Relaxed structures: PtNi2Cu3

In PtNi2Cu3, a fraction x of the Ni atoms was replaced by Co. Every composition used one cell of 12 atoms with 4 of these sites, and the atoms and the lattice relaxed.

PtNi2Cu3 (Pm), relaxed in r2SCAN (VASP):
{"group": "Pm", "cell": {"a": 2.605, "b": 4.193, "c": 6.665, "beta": 101.21}, "sites": [["Cu", "1b", 0.2187, 0.5, 0.4372], ["Cu", "1b", 0.557, 0.5, 0.1133], ["Cu", "1b", 0.8956, 0.5, 0.791], ["Ni", "1a", 0.1044, 0, 0.2092], ["Ni", "1a", 0.4475, 0, 0.8953], ["Pt", "1a", 0.7768, 0, 0.5541]]}

PtNi2Cu3 (Pm), relaxed in PBEsol (VASP):
{"group": "Pm", "cell": {"a": 2.589, "b": 4.177, "c": 6.64, "beta": 101.21}, "sites": [["Cu", "1b", 0.219, 0.5, 0.4377], ["Cu", "1b", 0.5564, 0.5, 0.113], ["Cu", "1b", 0.8952, 0.5, 0.7898], ["Ni", "1a", 0.1047, 0, 0.2101], ["Ni", "1a", 0.4476, 0, 0.8951], ["Pt", "1a", 0.7771, 0, 0.5542]]}

Pt2CoNi3Cu6 (Cm), spin-polarized, relaxed in PBEsol (VASP):
{"group": "Cm", "cell": {"a": 5.176, "b": 8.399, "c": 6.628, "beta": 101.24}, "sites": [["Co", "2a", 0.4482, 0.5, 0.7904], ["Cu", "4b", 0.0527, 0.2507, 0.2112], ["Cu", "4b", 0.2217, 0.2502, 0.8871], ["Cu", "4b", 0.3904, 0.2499, 0.5615], ["Ni", "2a", 0.2745, 0, 0.1032], ["Ni", "2a", 0.2774, 0.5, 0.1035], ["Ni", "2a", 0.4467, 0, 0.7899], ["Pt", "2a", 0.1114, 0, 0.4459], ["Pt", "2a", 0.1123, 0.5, 0.4475]]}

PtCoNiCu3 (Cm), spin-polarized, relaxed in PBEsol (VASP):
{"group": "Cm", "cell": {"a": 5.185, "b": 8.422, "c": 6.615, "beta": 101.47}, "sites": [["Co", "2a", 0.2717, 0, 0.1006], ["Co", "2a", 0.4521, 0.5, 0.7953], ["Cu", "4b", 0.0531, 0.2502, 0.2108], ["Cu", "4b", 0.2229, 0.2512, 0.8862], ["Cu", "4b", 0.3904, 0.2503, 0.5607], ["Ni", "2a", 0.2731, 0.5, 0.1047], ["Ni", "2a", 0.4482, 0, 0.7909], ["Pt", "2a", 0.1108, 0, 0.4462], ["Pt", "2a", 0.1111, 0.5, 0.4469]]}

Pt2Co3NiCu6 (Cm), spin-polarized, relaxed in PBEsol (VASP):
{"group": "Cm", "cell": {"a": 5.171, "b": 8.434, "c": 6.623, "beta": 101.24}, "sites": [["Co", "2a", 0.2741, 0, 0.1015], ["Co", "2a", 0.2763, 0.5, 0.102], ["Co", "2a", 0.4496, 0.5, 0.7973], ["Cu", "4b", 0.0527, 0.2502, 0.2111], ["Cu", "4b", 0.2216, 0.2502, 0.8861], ["Cu", "4b", 0.3904, 0.25, 0.5611], ["Ni", "2a", 0.4477, 0, 0.7908], ["Pt", "2a", 0.1109, 0, 0.4455], ["Pt", "2a", 0.1121, 0.5, 0.4463]]}

PtCo2Cu3 (Pm), spin-polarized, relaxed in r2SCAN (VASP):
{"group": "Pm", "cell": {"a": 2.626, "b": 4.294, "c": 6.62, "beta": 101.4}, "sites": [["Co", "1a", 0.1023, 0, 0.2046], ["Co", "1a", 0.4474, 0, 0.8957], ["Cu", "1b", 0.2226, 0.5, 0.4446], ["Cu", "1b", 0.557, 0.5, 0.1152], ["Cu", "1b", 0.8956, 0.5, 0.7893], ["Pt", "1a", 0.7751, 0, 0.5506]]}

PtCo2Cu3 (Pm), spin-polarized, relaxed in PBEsol (VASP):
{"group": "Pm", "cell": {"a": 2.589, "b": 4.224, "c": 6.614, "beta": 101.23}, "sites": [["Co", "1a", 0.1023, 0, 0.2049], ["Co", "1a", 0.4496, 0, 0.8998], ["Cu", "1b", 0.2196, 0.5, 0.4393], ["Cu", "1b", 0.5573, 0.5, 0.1141], ["Cu", "1b", 0.8945, 0.5, 0.7883], ["Pt", "1a", 0.7766, 0, 0.5536]]}
